Relaxed structures: Sc3CoZn2

In Sc3CoZn2, every Co atom was replaced by Ni or Ir. Each began in the structure of Sc3CoZn2, and the atoms and the lattice relaxed within its symmetry.

Sc3CoZn2 (P4/mmm), spin-polarized, relaxed in vdW-DF-cx (VASP):
{"group": "P4/mmm", "cell": {"a": 3.192, "c": 9.947}, "sites": [["Co", "1d", 0.5, 0.5, 0.5], ["Sc", "1a", 0, 0, 0], ["Sc", "2g", 0, 0, 0.3509], ["Zn", "2h", 0.5, 0.5, 0.1737]]}

Sc3CoZn2 (P4/mmm), spin-polarized, relaxed in LDA (SIESTA):
{"group": "P4/mmm", "cell": {"a": 3.13, "c": 9.777}, "sites": [["Co", "1d", 0.5, 0.5, 0.5], ["Sc", "1a", 0, 0, 0], ["Sc", "2g", 0, 0, 0.3511], ["Zn", "2h", 0.5, 0.5, 0.1756]]}

Sc3NiZn2 (P4/mmm), relaxed in PBEsol (GPAW):
{"group": "P4/mmm", "cell": {"a": 3.218, "c": 9.863}, "sites": [["Ni", "1d", 0.5, 0.5, 0.5], ["Sc", "1a", 0, 0, 0], ["Sc", "2g", 0, 0, 0.3475], ["Zn", "2h", 0.5, 0.5, 0.1713]]}

Sc3NiZn2 (P4/mmm), relaxed in vdW-DF-cx (VASP):
{"group": "P4/mmm", "cell": {"a": 3.225, "c": 9.885}, "sites": [["Ni", "1d", 0.5, 0.5, 0.5], ["Sc", "1a", 0, 0, 0], ["Sc", "2g", 0, 0, 0.3475], ["Zn", "2h", 0.5, 0.5, 0.1714]]}

Sc3NiZn2 (P4/mmm), relaxed in r2SCAN (VASP):
{"group": "P4/mmm", "cell": {"a": 3.251, "c": 9.95}, "sites": [["Ni", "1d", 0.5, 0.5, 0.5], ["Sc", "1a", 0, 0, 0], ["Sc", "2g", 0, 0, 0.3476], ["Zn", "2h", 0.5, 0.5, 0.1716]]}

Sc3NiZn2 (P4/mmm), relaxed in r2SCAN-L (VASP):
{"group": "P4/mmm", "cell": {"a": 3.252, "c": 9.931}, "sites": [["Ni", "1d", 0.5, 0.5, 0.5], ["Sc", "1a", 0, 0, 0], ["Sc", "2g", 0, 0, 0.3469], ["Zn", "2h", 0.5, 0.5, 0.171]]}

Sc3NiZn2 (P4/mmm), relaxed in LDA (SIESTA):
{"group": "P4/mmm", "cell": {"a": 3.16, "c": 9.693}, "sites": [["Ni", "1d", 0.5, 0.5, 0.5], ["Sc", "1a", 0, 0, 0], ["Sc", "2g", 0, 0, 0.3476], ["Zn", "2h", 0.5, 0.5, 0.173]]}

Sc3IrZn2 (P4/mmm), relaxed in vdW-DF-cx (VASP):
{"group": "P4/mmm", "cell": {"a": 3.263, "c": 9.858}, "sites": [["Ir", "1d", 0.5, 0.5, 0.5], ["Sc", "1a", 0, 0, 0], ["Sc", "2g", 0, 0, 0.3427], ["Zn", "2h", 0.5, 0.5, 0.1687]]}

Sc3IrZn2 (P4/mmm), relaxed in r2SCAN (VASP):
{"group": "P4/mmm", "cell": {"a": 3.273, "c": 10.015}, "sites": [["Ir", "1d", 0.5, 0.5, 0.5], ["Sc", "1a", 0, 0, 0], ["Sc", "2g", 0, 0, 0.3429], ["Zn", "2h", 0.5, 0.5, 0.1686]]}

Sc3IrZn2 (P4/mmm), relaxed in r2SCAN-L (VASP):
{"group": "P4/mmm", "cell": {"a": 3.283, "c": 9.938}, "sites": [["Ir", "1d", 0.5, 0.5, 0.5], ["Sc", "1a", 0, 0, 0], ["Sc", "2g", 0, 0, 0.3423], ["Zn", "2h", 0.5, 0.5, 0.168]]}

Sc3IrZn2 (P4/mmm), relaxed in LDA (SIESTA):
{"group": "P4/mmm", "cell": {"a": 3.218, "c": 9.605}, "sites": [["Ir", "1d", 0.5, 0.5, 0.5], ["Sc", "1a", 0, 0, 0], ["Sc", "2g", 0, 0, 0.3409], ["Zn", "2h", 0.5, 0.5, 0.1693]]}
